Relaxed structures: TaAs2

The amount of Nb in TaAs2 was varied, by putting it in place of one Ta atom in cells of 36, 18 and 12 atoms. In each cell the atoms and the lattice relaxed.

Nb substituting for Ta in TaAs2 (C2/m), 8.33% Nb, relaxed in PBEsol (VASP):
36
Lattice="0.8169 5.0642 6.736 0.8169 -5.0642 6.736 9.3384 0 0.014" pbc="T T T"
As 3.366 0 0.734
Ta 0.713 0 1.316
As 1.541 -1.688 3.184
As 6.206 0 3.19
As 1.541 1.688 3.184
As 3.948 -1.691 3.558
As 8.614 0 3.566
As 3.948 1.691 3.558
Ta 4.772 -3.374 5.428
Ta 9.441 -1.687 5.434
Nb 4.773 0 5.427
Ta 9.441 1.687 5.434
Ta 4.772 3.374 5.428
As 2.119 -3.375 6.009
As 6.789 -1.685 6.016
As 2.117 0 6.007
As 6.789 1.685 6.016
As 2.119 3.375 6.009
As 8.852 -3.376 7.476
As 4.184 -1.685 7.471
As 8.853 0 7.478
As 4.184 1.685 7.471
As 8.852 3.376 7.476
Ta 6.2 -3.377 8.058
Ta 1.531 -1.688 8.052
Ta 6.201 0 8.062
Ta 1.531 1.688 8.052
Ta 6.2 3.377 8.058
As 7.027 -1.69 9.928
As 2.357 0 9.921
As 7.027 1.69 9.928
As 9.432 -1.689 10.301
As 4.762 0 10.296
As 9.432 1.689 10.301
Ta 10.258 0 12.17
As 7.605 0 12.75

Nb substituting for Ta in TaAs2 (C2/m), 16.7% Nb, relaxed in PBEsol (VASP):
18
Lattice="4.6672 -5.0669 0.007 -4.6672 -5.0669 -0.007 3.8508 0 -6.7326" pbc="T T T"
As 2.549 -8.448 -6.006
As 2.55 -5.067 -6.006
As 2.549 -1.686 -6.006
Ta 4.563 -6.756 -5.418
Ta -0.104 -5.067 -5.421
Ta 4.563 -3.378 -5.418
As 0.724 -6.757 -3.555
As 0.724 -3.377 -3.555
As 5.386 -5.067 -3.549
As 3.131 -6.76 -3.179
As -1.541 -5.067 -3.182
As 3.131 -3.374 -3.179
Ta -0.713 -6.757 -1.315
Nb 3.956 -5.067 -1.309
Ta -0.713 -3.377 -1.315
As 1.301 -8.448 -0.726
As 1.299 -5.067 -0.73
As 1.301 -1.686 -0.726

Nb substituting for Ta in TaAs2 (C2/m), 25% Nb, relaxed in PBEsol (VASP):
12
Lattice="-4.6695 1.6848 -0.01 0.0023 6.7456 -0.0014 -0.8214 -1.6852 -6.7427" pbc="T T T"
As -2.122 -0.003 -6.013
As -2.122 3.376 -6.014
Ta -4.778 3.372 -5.437
Ta -4.775 6.745 -5.437
As -3.953 1.684 -3.565
As -3.949 5.057 -3.566
As -1.538 1.691 -3.19
As -1.536 5.058 -3.189
Nb -0.712 0.002 -1.317
Ta -0.712 3.373 -1.317
As -3.366 3.371 -0.74
As -3.368 6.747 -0.742
